Relaxed structures: Co7Ag

In Co7Ag, one Ag atom in 4 was replaced by Cd or Au. All runs used one cell of 32 atoms, in which the atoms and the lattice relaxed.

Co7Ag (P1), spin-polarized, relaxed in PBEsol:
32
Lattice="5.0446 -0.0021 -4.3642 5.0445 0.0007 4.3641 -1.26 -8.1334 -2.1847" pbc="T T T"
Co 3.784 -5.977 -5.079
Co 3.784 -4.077 -3.629
Co 6.306 -4.077 -3.629
Co 2.523 -6.034 -2.939
Co 5.045 -6.034 -2.939
Co 7.567 -6.034 -2.939
Co 2.522 -2.16 -2.896
Co 5.045 -2.161 -2.897
Co 2.523 -0.001 -1.454
Co 5.045 -0.001 -1.454
Co 7.567 -0.001 -1.454
Co 0.001 -4.058 -1.447
Co 2.523 -4.058 -1.447
Co 5.045 -4.059 -1.447
Co 7.567 -4.059 -1.447
Co 1.261 -2.1 -0.756
Co 3.784 -2.101 -0.756
Co 6.306 -2.101 -0.756
Co 8.828 -2.101 -0.756
Co 1.262 -5.975 -0.715
Co 3.784 -5.975 -0.715
Co 6.307 -5.975 -0.715
Co 3.784 -4.076 0.735
Co 6.306 -4.076 0.735
Ag 1.261 0 0.735
Ag 3.784 0 0.735
Ag 6.306 -0.001 0.735
Ag 8.828 -0.001 0.735
Co 5.045 -6.033 1.426
Co 2.522 -2.159 1.468
Co 5.045 -2.159 1.468
Co 5.045 0 2.91

Co7Ag (P1), spin-polarized, relaxed in r2SCAN:
32
Lattice="5.0703 0.0007 -4.4114 5.0743 -0.0015 4.416 -1.2684 -8.2483 -2.2054" pbc="T T T"
Co 3.802 -6.062 -5.127
Co 3.804 -4.163 -3.647
Co 6.34 -4.164 -3.646
Co 2.535 -6.12 -2.966
Co 5.071 -6.12 -2.965
Co 7.607 -6.121 -2.964
Co 2.535 -2.185 -2.922
Co 5.071 -2.185 -2.921
Co 2.536 0 -1.497
Co 5.072 0 -1.496
Co 7.608 0 -1.495
Co 0 -4.085 -1.442
Co 2.537 -4.085 -1.441
Co 5.073 -4.085 -1.44
Co 7.609 -4.085 -1.439
Co 1.268 -2.128 -0.761
Co 3.804 -2.129 -0.76
Co 6.34 -2.129 -0.759
Co 8.876 -2.129 -0.758
Co 1.268 -6.063 -0.715
Co 3.804 -6.063 -0.713
Co 6.34 -6.064 -0.712
Ag 1.269 0 0.722
Ag 3.805 0 0.723
Ag 6.341 -0.001 0.725
Ag 8.877 -0.001 0.726
Co 3.806 -4.164 0.766
Co 6.342 -4.165 0.768
Co 5.073 -6.121 1.449
Co 2.537 -2.186 1.492
Co 5.073 -2.187 1.493
Co 5.074 -0.001 2.918

Cd substituting for Ag in Co7Ag (P1), 1 in 4, spin-polarized, relaxed in PBEsol:
32
Lattice="5.0542 -0.0018 -4.3693 5.0542 0.0006 4.3694 -1.2626 -8.1451 -2.1869" pbc="T T T"
Co 3.791 -5.983 -5.09
Co 6.312 -8.145 -3.627
Co 3.793 -4.077 -3.636
Co 6.313 -4.085 -3.63
Co 2.529 -6.025 -2.954
Co 5.048 -6.045 -2.942
Co 7.581 -6.044 -2.945
Co 2.527 -2.164 -2.903
Co 5.054 -2.163 -2.904
Co 2.526 -4.073 -1.451
Co 5.06 -4.065 -1.452
Co 2.522 -0.001 -1.463
Co 5.06 -0.002 -1.464
Ag 7.583 -8.145 -1.449
Co -0.001 -4.062 -1.444
Co 7.58 -4.068 -1.444
Co 1.269 -2.104 -0.755
Co 3.792 -2.125 -0.767
Co 6.314 -2.102 -0.757
Co 8.844 -2.099 -0.761
Co 1.254 -5.968 -0.712
Co 3.802 -5.966 -0.712
Co 6.318 -5.984 -0.72
Co 3.799 -8.144 0.743
Co 3.793 -4.075 0.74
Co 6.32 -4.082 0.733
Ag 1.262 0 0.74
Cd 3.791 -0.001 0.74
Ag 6.321 -0.001 0.74
Co 5.061 -6.04 1.429
Co 2.516 -2.18 1.472
Co 5.065 -2.179 1.473

Cd substituting for Ag in Co7Ag (P1), 1 in 4, spin-polarized, relaxed in r2SCAN:
32
Lattice="5.0788 -0.0014 -4.4231 5.0818 -0.0053 4.4265 -1.2654 -8.2598 -2.2092" pbc="T T T"
Co 3.811 -6.072 -5.144
Co 6.346 -8.261 -3.695
Co 3.816 -4.168 -3.666
Co 6.349 -4.171 -3.65
Co 2.543 -6.107 -2.981
Co 5.076 -6.132 -2.972
Co 7.622 -6.136 -2.975
Co 2.544 -2.191 -2.93
Co 5.078 -2.19 -2.931
Co 2.538 -4.103 -1.457
Co 5.087 -4.098 -1.452
Co 2.536 -0.002 -1.51
Co 5.083 -0.006 -1.509
Co 0.005 -4.091 -1.441
Co 7.621 -4.096 -1.44
Co 3.813 -2.164 -0.763
Co 1.278 -2.137 -0.759
Co 6.348 -2.138 -0.758
Co 8.893 -2.133 -0.763
Co 1.265 -6.058 -0.71
Co 3.823 -6.056 -0.707
Co 6.354 -6.077 -0.718
Co 3.823 -8.263 0.729
Ag 1.267 -0.001 0.727
Cd 3.81 -0.003 0.724
Ag 6.354 -0.004 0.729
Ag 8.89 -0.006 0.727
Co 3.817 -4.163 0.771
Co 6.349 -4.171 0.763
Co 5.09 -6.132 1.454
Co 2.533 -2.206 1.505
Co 5.094 -2.206 1.506

Au substituting for Ag in Co7Ag (P1), 1 in 4, spin-polarized, relaxed in PBEsol:
32
Lattice="5.0619 -0.002 -4.3622 5.062 0.0007 4.3622 -1.2645 -8.1336 -2.1836" pbc="T T T"
Co 3.796 -5.974 -5.076
Co 3.805 -8.134 -3.635
Co 3.797 -4.079 -3.623
Co 6.33 -4.076 -3.626
Co 2.531 -6.038 -2.939
Co 5.069 -6.03 -2.941
Co 7.593 -6.03 -2.932
Co 2.532 -2.164 -2.895
Co 5.061 -2.165 -2.894
Co 2.524 -0.003 -1.452
Co 7.595 -0.002 -1.456
Co -0.001 -4.059 -1.445
Co 2.532 -4.058 -1.442
Co 5.062 -4.06 -1.442
Co 7.595 -4.058 -1.444
Co 1.26 -2.105 -0.76
Co 3.797 -2.097 -0.757
Co 6.333 -2.105 -0.759
Co 1.265 -5.978 -0.717
Co 3.798 -5.979 -0.717
Co 6.33 -5.971 -0.714
Co 8.859 -2.106 -0.75
Co 3.796 -8.131 0.722
Co 3.795 -4.075 0.737
Co 6.328 -4.075 0.739
Ag 1.249 0 0.733
Au 3.797 0 0.73
Ag 6.345 -0.001 0.733
Ag 8.859 -0.001 0.738
Co 5.056 -6.029 1.42
Co 2.53 -2.154 1.465
Co 5.062 -2.156 1.465

Au substituting for Ag in Co7Ag (P1), 1 in 4, spin-polarized, relaxed in r2SCAN:
32
Lattice="5.089 -0.0001 -4.4109 5.0922 -0.0019 4.4145 -1.2719 -8.2461 -2.2052" pbc="T T T"
Co 3.815 -6.059 -5.125
Co 3.818 -4.165 -3.638
Co 6.366 -4.163 -3.642
Co 2.545 -6.121 -2.97
Co 5.098 -6.117 -2.973
Co 7.635 -6.114 -2.96
Co 2.546 -2.188 -2.921
Co 5.089 -2.189 -2.919
Co 2.537 0 -1.496
Co 5.097 -0.001 -1.495
Co 7.638 -0.001 -1.498
Co -0.002 -4.083 -1.437
Co 2.546 -4.086 -1.433
Co 5.092 -4.084 -1.432
Co 7.64 -4.083 -1.434
Co 1.265 -2.13 -0.771
Co 3.818 -2.127 -0.765
Co 6.371 -2.131 -0.768
Co 8.909 -2.135 -0.753
Co 1.269 -6.063 -0.718
Co 3.823 -6.064 -0.718
Co 6.366 -6.059 -0.712
Ag 1.255 0 0.72
Au 3.818 -0.001 0.719
Ag 6.381 -0.001 0.723
Ag 8.909 -0.002 0.727
Co 3.817 -4.162 0.77
Co 6.365 -4.165 0.775
Co 5.084 -6.118 1.438
Co 2.542 -2.183 1.488
Co 5.095 -2.185 1.488
Co 5.088 -0.001 2.913
